Relaxed structures: YPt

In YPt, every Y atom was replaced by Sc or Lu. Each began in the structure of YPt, and the atoms and the lattice relaxed within its symmetry.

YPt (Cmcm), relaxed in r2SCAN (our DFT code):
{"group": "Cmcm", "cell": {"a": 3.786, "b": 10.531, "c": 4.443}, "sites": [["Pt", "4c", 0, 0.4132, 0.75], ["Y", "4c", 0, 0.1386, 0.75]]}

YPt (Cmcm), relaxed in PBEsol (our DFT code):
{"group": "Cmcm", "cell": {"a": 3.726, "b": 10.428, "c": 4.428}, "sites": [["Pt", "4c", 0, 0.4139, 0.75], ["Y", "4c", 0, 0.1389, 0.75]]}

YPt (Cmcm), relaxed in SG4 (VASP):
{"group": "Cmcm", "cell": {"a": 3.721, "b": 10.428, "c": 4.431}, "sites": [["Pt", "4c", 0, 0.4149, 0.75], ["Y", "4c", 0, 0.1393, 0.75]]}

YPt (Cmcm), relaxed in HSE06 (our DFT code):
{"group": "Cmcm", "cell": {"a": 3.754, "b": 10.486, "c": 4.497}, "sites": [["Pt", "4c", 0, 0.4142, 0.75], ["Y", "4c", 0, 0.1379, 0.75]]}

YPt (Cmcm), relaxed in rev-vdW-DF2 (CP2K):
{"group": "Cmcm", "cell": {"a": 3.753, "b": 10.532, "c": 4.455}, "sites": [["Pt", "4c", 0, 0.4123, 0.75], ["Y", "4c", 0, 0.1386, 0.75]]}

ScPt (Cmcm), relaxed in r2SCAN (our DFT code):
{"group": "Cmcm", "cell": {"a": 3.405, "b": 9.913, "c": 4.404}, "sites": [["Pt", "4c", 0, 0.4106, 0.75], ["Sc", "4c", 0, 0.1389, 0.75]]}

ScPt (Cmcm), relaxed in PBEsol (our DFT code):
{"group": "Cmcm", "cell": {"a": 3.339, "b": 9.874, "c": 4.395}, "sites": [["Pt", "4c", 0, 0.411, 0.75], ["Sc", "4c", 0, 0.1396, 0.75]]}

ScPt (Cmcm), relaxed in HSE06 (our DFT code):
{"group": "Cmcm", "cell": {"a": 3.389, "b": 9.872, "c": 4.454}, "sites": [["Pt", "4c", 0, 0.4113, 0.75], ["Sc", "4c", 0, 0.1384, 0.75]]}

ScPt (Cmcm), relaxed in rev-vdW-DF2 (CP2K):
{"group": "Cmcm", "cell": {"a": 3.373, "b": 9.96, "c": 4.409}, "sites": [["Pt", "4c", 0, 0.4098, 0.75], ["Sc", "4c", 0, 0.1391, 0.75]]}

LuPt (Cmcm), relaxed in r2SCAN (our DFT code):
{"group": "Cmcm", "cell": {"a": 3.681, "b": 10.347, "c": 4.364}, "sites": [["Lu", "4c", 0, 0.1393, 0.75], ["Pt", "4c", 0, 0.412, 0.75]]}

LuPt (Cmcm), relaxed in PBEsol (our DFT code):
{"group": "Cmcm", "cell": {"a": 3.627, "b": 10.258, "c": 4.366}, "sites": [["Lu", "4c", 0, 0.1396, 0.75], ["Pt", "4c", 0, 0.4129, 0.75]]}

LuPt (Cmcm), relaxed in SG4 (VASP):
{"group": "Cmcm", "cell": {"a": 3.63, "b": 10.283, "c": 4.375}, "sites": [["Lu", "4c", 0, 0.1401, 0.75], ["Pt", "4c", 0, 0.4141, 0.75]]}

LuPt (Cmcm), relaxed in HSE06 (our DFT code):
{"group": "Cmcm", "cell": {"a": 3.737, "b": 10.413, "c": 4.351}, "sites": [["Lu", "4c", 0, 0.1393, 0.75], ["Pt", "4c", 0, 0.4131, 0.75]]}

LuPt (Cmcm), held on the lattice of YPt, relaxed in r2SCAN (our DFT code):
{"group": "Cmcm", "cell": {"a": 3.786, "b": 10.531, "c": 4.443}, "sites": [["Lu", "4c", 0, 0.1385, 0.75], ["Pt", "4c", 0, 0.413, 0.75]]}

LuPt (Cmcm), held on the lattice of YPt, relaxed in PBEsol (our DFT code):
{"group": "Cmcm", "cell": {"a": 3.726, "b": 10.428, "c": 4.428}, "sites": [["Lu", "4c", 0, 0.1388, 0.75], ["Pt", "4c", 0, 0.4139, 0.75]]}

LuPt (Cmcm), held on the lattice of YPt, relaxed in HSE06 (our DFT code):
{"group": "Cmcm", "cell": {"a": 3.754, "b": 10.486, "c": 4.498}, "sites": [["Lu", "4c", 0, 0.1377, 0.75], ["Pt", "4c", 0, 0.4142, 0.75]]}

LuPt (Cmcm), held on the lattice of YPt, relaxed in rev-vdW-DF2 (CP2K):
{"group": "Cmcm", "cell": {"a": 3.753, "b": 10.532, "c": 4.456}, "sites": [["Lu", "4c", 0, 0.1385, 0.75], ["Pt", "4c", 0, 0.4122, 0.75]]}
